MnPdPb (P63/mmc)

This crystal was derived from MnCoPb (P63/mmc; itself made from MnCoGe by substitution) by replacing Co by Pd.

Method
PBE: plane-wave DFT (GPAW), gave the structure
MACE-MPA-0: machine-learned potential, relaxed for itself
r2SCAN: meta-GGA DFT (VASP), relaxed for itself
AM05: plane-wave DFT (VASP), relaxed for itself

Computing times, on virtual CPUs of a shared server
Method | k-points | One run
PBE (GPAW) | 9×9×6 | 2.2 min on 8 CPUs
AM05 (VASP) | 9×9×6 | not given
r2SCAN (VASP) | 9×9×6 | not given
MACE-MPA-0 | n/a | under 1 s on 1 CPU
One run is the wall time to compute the 6-atom cell from scratch, at fixed geometry with those k-points, plus any analysis of its bands, orbitals and charges, which differs between methods.

A machine-learned potential finds that this structure, once disturbed, distorts and gains at least 55 meV per atom. The density of states is a broadened average over interpolated bands, and can be 20% or more from the value at the Fermi level itself. The formation energy's elemental references include antiferromagnetic fcc Mn. The spins were started parallel, and another order may lie lower.

Structure
{"space_group": "P63/mmc (No. 194)", "abc_angstrom": [4.744, 4.744, 5.815], "angles": [90, 90, 120], "sites": [["Mn", "2a", 0, 0, 0], ["Pd", "2d", 0.6667, 0.3333, 0.25], ["Pb", "2c", 0.3333, 0.6667, 0.25]]}

Properties
Method | Formation energy (eV/atom) | Spin moment per atom (μB) | Volume per atom (Å³) | Density of states at E_F (states/eV per atom)
PBE | 0.078 | 1.34 | 18.89 | 0.59
MACE-MPA-0 | 0.044 | n/a | 18.85 | n/a
r2SCAN | −0.152 | 1.45 | 18.87 | 0.46
AM05 | 0.109 | 1.30 | 17.80 | 0.58

It has no band gap in PBE, and the states at the Fermi level are mainly Mn d and Pd d.

Stability
At 0 K, MACE-MPA-0 finds it unstable against strain. In PBE it is unstable against its elements.